GeSnSbCl (Amm2)

This crystal was modelled from PbSnPF (Amm2; itself made from PbS by substitution) by replacing P by Sb, then replacing F by Cl, then replacing Pb by Ge.

The geometry is from PBEsol (VASP, 500 eV cutoff) under symmetry constraints. Values from the machine-learned potential PET-OMAD-S follow a separate relaxation.

Computing times, on virtual CPUs of a shared server
Method | k-points | One run
PBEsol (VASP) | 10×8×8 | 2.4 min on 1 CPU
TPSS (VASP) | 10×8×8 | 5.8 min on 1 CPU
PET-OMAD-S | n/a | under 1 s on 1 CPU
One run is the wall time to compute the 4-atom cell from scratch, at fixed geometry with those k-points, plus any analysis of its bands, orbitals and charges, which differs between methods.

The cell's proportions changed by 26% as it relaxed. A machine-learned potential finds that this structure, once disturbed, distorts and gains at least 35 meV per atom. The density of states is a broadened average over interpolated bands, and can be 20% or more from the value at the Fermi level itself. The Fermi velocity is from interpolated bands, which at times puts it 10 to 20% too low.

data_GeSnSbCl
_symmetry_space_group_name_H-M 'Amm2'
_symmetry_Int_Tables_number 38
_cell_length_a 3.772
_cell_length_b 4.086
_cell_length_c 12.729
_cell_angle_alpha 90
_cell_angle_beta 90
_cell_angle_gamma 90
loop_
_atom_site_label
_atom_site_fract_x
_atom_site_fract_y
_atom_site_fract_z
Cl1 0 0 0.6507
Sb1 0.5 0 0.3472
Sn1 0.5 0 0.091
Ge1 0 0 0.9111

Formation energy (eV/atom): PBEsol gives −0.158, PET-OMAD-S gives −0.172
Volume per atom (Å³): PBEsol gives 24.52, PET-OMAD-S gives 24.14
Bulk modulus (GPa): PET-OMAD-S gives 54
Density of states at E_F (states/eV per atom): PBEsol gives 0.46
Mean Fermi velocity (10⁵ m/s): PBEsol gives 6.3

It has no band gap in PBEsol.

At 0 K, PET-OMAD-S finds no imaginary vibration in a supercell of 64 atoms.